Relaxed structures: Cd3HgZnTe5

Films of Cd3HgZnTe5 with (010) faces were cut to different thicknesses. Each has the bulk's composition, and bare surfaces. Indices refer to the conventional cell of the ordered crystal (Cm). The in-plane lattice was held at the bulk's, and all atoms relaxed.

The (010) surface of Cd3HgZnTe5 (Cm), 4.5 Å film, relaxed in PBEsol:
20
Lattice="13.6017 0 0 -3.0507 10.6721 0 0 0 15.264" pbc="T T F"
Te 11.942 0.641 6.145
Te 7.301 7.026 6.145
Te 5.882 2.67 6.32
Te -0.227 5.019 6.325
Te 1.136 9.049 6.308
Hg 11.531 3.153 7.245
Cd 7.009 9.574 7.19
Cd 5.532 5.24 7.306
Zn -0.574 7.383 7.324
Cd 3.986 0.937 7.364
Zn 7.753 2.047 7.94
Cd 9.261 6.274 7.9
Hg 3.205 8.49 8.019
Cd -2.794 10.576 7.958
Cd 1.733 4.238 8.074
Te 11.157 8.006 8.944
Te 5.049 10.355 8.939
Te 9.462 3.713 8.956
Te 2.025 1.69 9.119
Te 3.616 5.977 9.119

The (010) surface of Cd3HgZnTe5 (Cm), 6.8 Å film, relaxed in PBEsol:
30
Lattice="13.6017 0 0 -3.0507 10.6721 0 0 0 17.528" pbc="T T F"
Te 12.106 0.538 6.281
Te -0.07 4.979 6.318
Te 7.592 6.959 6.269
Te 1.329 8.969 6.284
Te 6.172 2.567 6.423
Cd 4.025 0.941 7.005
Hg 11.586 3.148 7
Cd 5.603 5.202 6.993
Cd 6.982 9.541 6.992
Zn -0.556 7.392 7.068
Cd 13.336 0.068 8.764
Te 2.033 1.731 8.764
Zn 7.312 2.185 8.764
Te 9.503 3.724 8.764
Cd 1.226 4.469 8.764
Te 3.616 5.974 8.764
Cd 8.799 6.471 8.764
Te 11.202 8.031 8.764
Hg 2.603 8.669 8.764
Te 4.986 10.285 8.764
Cd 4.025 0.941 10.523
Hg 11.586 3.148 10.528
Cd 5.603 5.202 10.535
Zn -0.556 7.392 10.46
Cd 6.982 9.541 10.536
Te 6.172 2.567 11.105
Te 12.106 0.538 11.247
Te -0.07 4.979 11.21
Te 1.329 8.969 11.244
Te 7.592 6.959 11.259

The (010) surface of Cd3HgZnTe5 (Cm), 9.1 Å film, relaxed in PBEsol:
40
Lattice="13.6017 0 0 -3.0507 10.6721 0 0 0 19.7919" pbc="T T F"
Te 12.111 0.553 6.216
Te 7.556 6.969 6.202
Te 1.289 8.972 6.234
Te -0.127 4.986 6.266
Te 6.173 2.571 6.388
Cd 4.104 0.906 7.137
Hg 11.606 3.12 7.101
Cd 5.662 5.185 7.119
Cd 7.067 9.531 7.097
Zn -0.51 7.37 7.178
Hg 2.82 8.606 8.525
Cd 13.493 0.011 8.567
Zn 7.423 2.167 8.631
Cd 1.31 4.388 8.568
Cd 8.936 6.442 8.558
Te 2.127 1.699 8.883
Te 9.571 3.708 8.879
Te 3.658 5.917 8.865
Te 11.291 7.994 8.914
Te 5.08 10.288 8.854
Te 11.984 0.581 10.927
Te 6.015 2.658 10.877
Te -0.196 4.952 10.938
Te 7.402 7.035 10.909
Te 1.245 9.044 10.913
Cd 3.661 1.106 11.234
Cd 5.167 5.347 11.225
Zn -0.903 7.503 11.161
Cd 6.585 9.724 11.224
Hg 11.146 3.27 11.267
Zn 7.816 2.034 12.614
Cd 1.791 4.195 12.694
Cd 9.379 6.242 12.655
Hg 3.28 8.456 12.691
Cd -2.665 10.521 12.673
Te -2.153 7.907 13.404
Te 5.148 10.323 13.526
Te 2.281 1.632 13.59
Te 9.615 3.636 13.558
Te 3.784 5.889 13.576
